Relaxed structures: PtGa2

In PtGa2, every Ga atom was replaced by Al, Zn, In or Sn. Each began in the structure of PtGa2, and the atoms and the lattice relaxed within its symmetry.

PtAl2 (Fm-3m), relaxed in PBEsol (CP2K):
{"group": "Fm-3m", "cell": {"a": 5.916}, "sites": [["Al", "8c", 0.25, 0.25, 0.25], ["Pt", "4a", 0, 0, 0]]}

PtZn2 (Fm-3m), relaxed in PBE (VASP):
{"group": "Fm-3m", "cell": {"a": 5.977}, "sites": [["Pt", "4a", 0, 0, 0], ["Zn", "8c", 0.25, 0.25, 0.25]]}

PtZn2 (Fm-3m), relaxed in PBEsol (CP2K):
{"group": "Fm-3m", "cell": {"a": 5.886}, "sites": [["Pt", "4a", 0, 0, 0], ["Zn", "8c", 0.25, 0.25, 0.25]]}

PtIn2 (Fm-3m), relaxed in PBE (VASP):
{"group": "Fm-3m", "cell": {"a": 6.477}, "sites": [["In", "8c", 0.25, 0.25, 0.25], ["Pt", "4a", 0, 0, 0]]}

PtIn2 (Fm-3m), relaxed in PBEsol (CP2K):
{"group": "Fm-3m", "cell": {"a": 6.393}, "sites": [["In", "8c", 0.25, 0.25, 0.25], ["Pt", "4a", 0, 0, 0]]}

PtSn2 (Fm-3m), relaxed in PBEsol (CP2K):
{"group": "Fm-3m", "cell": {"a": 6.544}, "sites": [["Pt", "4a", 0, 0, 0], ["Sn", "8c", 0.25, 0.25, 0.25]]}

PtSn2 (Fm-3m), held on the lattice of PtGa2, relaxed in PBE (VASP):
{"group": "Fm-3m", "cell": {"a": 6.009}, "sites": [["Pt", "4a", 0, 0, 0], ["Sn", "8c", 0.25, 0.25, 0.25]]}

PtSn2 (Fm-3m), held on the lattice of PtGa2, relaxed in PBEsol (CP2K):
{"group": "Fm-3m", "cell": {"a": 5.935}, "sites": [["Pt", "4a", 0, 0, 0], ["Sn", "8c", 0.25, 0.25, 0.25]]}
